Relaxed structures: SnCu

Films of SnCu with (10-10) faces were cut to different thicknesses. Each has the bulk's composition, and bare surfaces. The in-plane lattice was held at the bulk's, and all atoms relaxed.

The (10-10) surface of SnCu (P63/mmc), 3.6 Å film, relaxed in r2SCAN (our DFT code):
4
Lattice="4.1434 0 0 0 5.0044 0 0 0 15.38" pbc="T T F"
Sn 0 1.251 6.795
Cu 2.072 0 7.69
Cu 2.072 2.502 7.69
Sn 0 3.753 8.585

The (10-10) surface of SnCu (P63/mmc), 3.6 Å film, relaxed in LDA (SIESTA):
4
Lattice="4.0997 0 0 0 4.9225 0 0 0 15.38" pbc="T T F"
Sn 0 1.231 6.749
Cu 2.05 0 7.69
Cu 2.05 2.461 7.69
Sn 0 3.692 8.631

The (10-10) surface of SnCu (P63/mmc), 7.1 Å film, relaxed in r2SCAN (our DFT code):
8
Lattice="4.1434 0 0 0 5.0044 0 0 0 18.9499" pbc="T T F"
Sn 0 1.251 6.749
Cu 2.072 0.022 7.781
Cu 2.072 2.48 7.781
Sn 0 3.753 8.701
Sn 2.072 1.251 10.249
Cu 0 2.525 11.169
Cu 0 4.982 11.169
Sn 2.072 3.753 12.201

The (10-10) surface of SnCu (P63/mmc), 7.1 Å film, relaxed in LDA (SIESTA):
8
Lattice="4.0997 0 0 0 4.9225 0 0 0 18.9499" pbc="T T F"
Sn 0 1.231 6.727
Cu 2.05 0.004 7.736
Cu 2.05 2.458 7.736
Sn 0 3.692 8.772
Sn 2.05 1.231 10.178
Cu 0 2.465 11.214
Cu 0 4.919 11.214
Sn 2.05 3.692 12.223

The (10-10) surface of SnCu (P63/mmc), 10.7 Å film, relaxed in r2SCAN (our DFT code):
12
Lattice="4.1434 0 0 0 5.0044 0 0 0 22.5199" pbc="T T F"
Sn 0 1.251 6.678
Cu 2.072 0.012 7.759
Cu 2.072 2.49 7.759
Sn 0 3.753 8.777
Sn 2.072 1.251 10.132
Cu 0 0 11.26
Cu 0 2.502 11.26
Sn 2.072 3.753 12.388
Sn 0 1.251 13.743
Cu 2.072 2.515 14.761
Cu 2.072 4.992 14.761
Sn 0 3.753 15.842

The (10-10) surface of SnCu (P63/mmc), 10.7 Å film, relaxed in LDA (SIESTA):
12
Lattice="4.0997 0 0 0 4.9225 0 0 0 22.5199" pbc="T T F"
Sn 0 1.231 6.688
Cu 2.05 0 7.756
Cu 2.05 2.461 7.756
Sn 0 3.692 8.832
Sn 2.05 1.231 10.115
Cu 0 0 11.26
Cu 0 2.461 11.26
Sn 2.05 3.692 12.404
Sn 0 1.231 13.687
Cu 2.05 0 14.764
Cu 2.05 2.461 14.764
Sn 0 3.692 15.832

The (10-10) surface of SnCu (P63/mmc), 14.3 Å film, relaxed in r2SCAN (our DFT code):
16
Lattice="4.1434 0 0 0 5.0044 0 0 0 26.0898" pbc="T T F"
Sn 0 1.251 6.666
Cu 2.072 0.009 7.755
Cu 2.072 2.493 7.755
Sn 0 3.753 8.773
Sn 2.072 1.251 10.121
Cu 0 2.517 11.249
Cu 0 4.989 11.249
Sn 2.072 3.753 12.458
Sn 0 1.251 13.632
Cu 2.072 0.015 14.841
Cu 2.072 2.487 14.841
Sn 0 3.753 15.969
Sn 2.072 1.251 17.317
Cu 0 2.511 18.335
Cu 0 4.995 18.335
Sn 2.072 3.753 19.424

The (10-10) surface of SnCu (P63/mmc), 14.3 Å film, relaxed in LDA (SIESTA):
16
Lattice="4.0997 0 0 0 4.9225 0 0 0 26.0898" pbc="T T F"
Sn 0 1.231 6.684
Cu 2.05 2.464 7.768
Cu 2.05 4.92 7.768
Sn 0 3.692 8.844
Sn 2.05 1.231 10.123
Cu 0 2.474 11.268
Cu 0 4.91 11.268
Sn 2.05 3.692 12.467
Sn 0 1.231 13.623
Cu 2.05 0.013 14.822
Cu 2.05 2.448 14.822
Sn 0 3.692 15.966
Sn 2.05 1.231 17.246
Cu 0 0.002 18.322
Cu 0 2.459 18.322
Sn 2.05 3.692 19.406
